B6NSb5 (Pmm2)

This crystal was modelled from B6NP5 (Pmm2; itself made from BP by substitution) by replacing P by Sb.

We optimised the atoms and lattice with plane-wave r2SCAN in VASP, keeping the symmetry. We then ran the hybrid HSE06 (VASP) on the result. For comparison we relaxed it with PBEsol (VASP) and the machine-learned potential PET-OMat-S.

Computing times, on virtual CPUs of a shared Intel Xeon server
Method | k-points | One run
r2SCAN (VASP) | 8×3×5 | not given
r2SCAN (GPAW) | 8×3×5 | 5.9 min on 8 CPUs
PBEsol (VASP) | 8×3×5 | not given
TASK (VASP) | 8×3×5 | not given
HSE06 (VASP) | 4×2×3 | not given
PET-OMat-S | n/a | under 1 s on 1 CPU
One run is the wall time to compute the 12-atom cell from scratch, at fixed geometry with those k-points, plus any analysis of its bands, orbitals and charges, which differs between methods.

A machine-learned potential finds that this structure, once disturbed, distorts and gains at least 122 meV per atom. Spin-orbit coupling is left out of the properties listed below, though the crystal holds Sb. A review of the runs doubts the band gap from HSE06 (VASP), as the k-points may have missed a band edge, or a crossing of bands.

data_B6NSb5
_symmetry_space_group_name_H-M 'Pmm2'
_symmetry_Int_Tables_number 25
_cell_length_a 3.617
_cell_length_b 10.741
_cell_length_c 4.97
_cell_angle_alpha 90
_cell_angle_beta 90
_cell_angle_gamma 90
loop_
_atom_site_label
_atom_site_fract_x
_atom_site_fract_y
_atom_site_fract_z
B1 0 0 0.9818
B2 0.5 0.1733 0.4799
B3 0 0.3797 0.9695
B4 0.5 0.5 0.5867
N1 0 0.5 0.7958
Sb1 0.5 0 0.2403
Sb2 0 0.1828 0.7434
Sb3 0.5 0.352 0.2549

At 0 K, PBEsol finds it unstable, with imaginary vibration at the zone centre (down to 519i cm⁻¹). In r2SCAN it is unstable against its elements.

Property | r2SCAN | HSE06 | PBEsol | PET-OMat-S
Band gap (eV) | 0.00 | 0.15 | 0.00 | n/a
Formation energy (eV/atom) | 0.459 | n/a | 0.469 | 0.498
Volume per atom (Å³) | 16.09 | n/a | 15.79 | 16.17
Highest TO phonon at Γ (cm⁻¹) | n/a | n/a | 906 | 890

It has no band gap in r2SCAN. The hybrid revM06 in the program VASP has no result, as it failed a test of convergence.